Relaxed structures: TiFe4Zn

One point defect at a time was put into TiFe4Zn: Fe vacancy; Ti-on-Fe antisite; Fe-on-Zn antisite. The perfect cell has 24 atoms. Its lattice was held, and the atoms relaxed.

TiFe4Zn (F-43m), spin-polarized, relaxed in r2SCAN (doubtful):
{"group": "F-43m", "cell": {"a": 6.761}, "sites": [["Fe", "16e", 0.125, 0.125, 0.375], ["Ti", "4a", 0, 0, 0], ["Zn", "4d", 0.25, 0.25, 0.75]]}

TiFe4Zn (F-43m), spin-polarized, relaxed in r2SCAN+rVV10 (doubtful):
{"group": "F-43m", "cell": {"a": 6.705}, "sites": [["Fe", "16e", 0.1246, 0.1246, 0.3754], ["Ti", "4a", 0, 0, 0], ["Zn", "4d", 0.25, 0.25, 0.75]]}

A neutral Fe vacancy in TiFe4Zn (F-43m), 24-atom cell, spin-polarized, relaxed in r2SCAN (doubtful):
{"group": "R3m", "cell": {"a": 9.562, "c": 11.711}, "sites": [["Fe", "9b", 0.0833, 0.1666, 0.7785], ["Fe", "9b", 0.1677, 0.0838, 0.4749], ["Fe", "9b", 0.1679, 0.3357, 0.9585], ["Fe", "18c", 0.0831, 0.4164, 0.7909], ["Ti", "3a", 0, 0, 0.9918], ["Ti", "9b", 0.0081, 0.5041, 0.0033], ["Zn", "3a", 0, 0, 0.2473], ["Zn", "9b", 0.1708, 0.3417, 0.5818]]}

A neutral Fe vacancy in TiFe4Zn (F-43m), 24-atom cell, spin-polarized, relaxed in PBEsol (doubtful):
{"group": "R3m", "cell": {"a": 9.314, "c": 11.408}, "sites": [["Fe", "9b", 0.0001, 0.5, 0.6234], ["Fe", "9b", 0.0817, 0.1634, 0.7871], ["Fe", "9b", 0.1629, 0.0814, 0.4651], ["Fe", "18c", 0.0837, 0.4158, 0.7913], ["Ti", "3a", 0, 0, 0.9977], ["Ti", "9b", 0.0043, 0.5022, 0.0013], ["Zn", "3a", 0, 0, 0.2499], ["Zn", "9b", 0.1671, 0.3342, 0.5832]]}

A neutral Fe vacancy in TiFe4Zn (F-43m), 24-atom cell, spin-polarized, relaxed in r2SCAN+rVV10 (doubtful):
{"group": "R3m", "cell": {"a": 9.483, "c": 11.614}, "sites": [["Fe", "9b", 0.0832, 0.1663, 0.7776], ["Fe", "9b", 0.1673, 0.0837, 0.4764], ["Fe", "9b", 0.1679, 0.3358, 0.9583], ["Fe", "18c", 0.0832, 0.4164, 0.7909], ["Ti", "3a", 0, 0, 0.9916], ["Ti", "9b", 0.0085, 0.5042, 0.0032], ["Zn", "3a", 0, 0, 0.2476], ["Zn", "9b", 0.1709, 0.3418, 0.5817]]}

A neutral Ti-on-Fe antisite in TiFe4Zn (F-43m), 24-atom cell, spin-polarized, relaxed in r2SCAN (doubtful):
{"group": "R3m", "cell": {"a": 9.562, "c": 11.711}, "sites": [["Fe", "9b", 0.001, 0.5005, 0.6247], ["Fe", "9b", 0.0845, 0.169, 0.7933], ["Fe", "9b", 0.1696, 0.0848, 0.4564], ["Fe", "18c", 0.083, 0.4158, 0.7919], ["Ti", "3a", 0, 0, 0.0016], ["Ti", "3a", 0, 0, 0.6242], ["Ti", "9b", 0.0085, 0.5042, 0.001], ["Zn", "3a", 0, 0, 0.2481], ["Zn", "9b", 0.1689, 0.3377, 0.5828]]}

A neutral Ti-on-Fe antisite in TiFe4Zn (F-43m), 24-atom cell, spin-polarized, relaxed in PBEsol (doubtful):
{"group": "R3m", "cell": {"a": 9.314, "c": 11.408}, "sites": [["Fe", "9b", 0.0008, 0.5004, 0.6241], ["Fe", "9b", 0.0848, 0.1696, 0.7934], ["Fe", "9b", 0.1673, 0.0837, 0.4558], ["Fe", "18c", 0.0838, 0.416, 0.7921], ["Ti", "3a", 0, 0, 0.0009], ["Ti", "3a", 0, 0, 0.6238], ["Ti", "9b", 0.0084, 0.5042, 0.0016], ["Zn", "3a", 0, 0, 0.2477], ["Zn", "9b", 0.1686, 0.3373, 0.5833]]}

A neutral Ti-on-Fe antisite in TiFe4Zn (F-43m), 24-atom cell, spin-polarized, relaxed in r2SCAN+rVV10 (doubtful):
{"group": "R3m", "cell": {"a": 9.483, "c": 11.614}, "sites": [["Fe", "9b", 0.0003, 0.5002, 0.6245], ["Fe", "9b", 0.0845, 0.1691, 0.7931], ["Fe", "9b", 0.1693, 0.0847, 0.4568], ["Fe", "18c", 0.0834, 0.4159, 0.7918], ["Ti", "3a", 0, 0, 0.0015], ["Ti", "3a", 0, 0, 0.6241], ["Ti", "9b", 0.0082, 0.5041, 0.0011], ["Zn", "3a", 0, 0, 0.2483], ["Zn", "9b", 0.1689, 0.3378, 0.5828]]}

A neutral Fe-on-Zn antisite in TiFe4Zn (F-43m), 24-atom cell, spin-polarized, relaxed in r2SCAN (doubtful):
{"group": "P-43m", "cell": {"a": 6.761}, "sites": [["Fe", "1b", 0.5, 0.5, 0.5], ["Fe", "4e", 0.1243, 0.1243, 0.1243], ["Fe", "12i", 0.1268, 0.3751, 0.3751], ["Ti", "4e", 0.2517, 0.2517, 0.7483], ["Zn", "3d", 0, 0, 0.5]]}

A neutral Fe-on-Zn antisite in TiFe4Zn (F-43m), 24-atom cell, spin-polarized, relaxed in PBEsol (doubtful):
{"group": "P-43m", "cell": {"a": 6.586}, "sites": [["Fe", "1b", 0.5, 0.5, 0.5], ["Fe", "4e", 0.1258, 0.1258, 0.1258], ["Fe", "12i", 0.1257, 0.3746, 0.3746], ["Ti", "4e", 0.25, 0.25, 0.75], ["Zn", "3d", 0, 0, 0.5]]}

A neutral Fe-on-Zn antisite in TiFe4Zn (F-43m), 24-atom cell, spin-polarized, relaxed in r2SCAN+rVV10 (doubtful):
{"group": "P-43m", "cell": {"a": 6.705}, "sites": [["Fe", "1b", 0.5, 0.5, 0.5], ["Fe", "4e", 0.1247, 0.1247, 0.1247], ["Fe", "12i", 0.1265, 0.3749, 0.3749], ["Ti", "4e", 0.2515, 0.2515, 0.7485], ["Zn", "3d", 0, 0, 0.5]]}
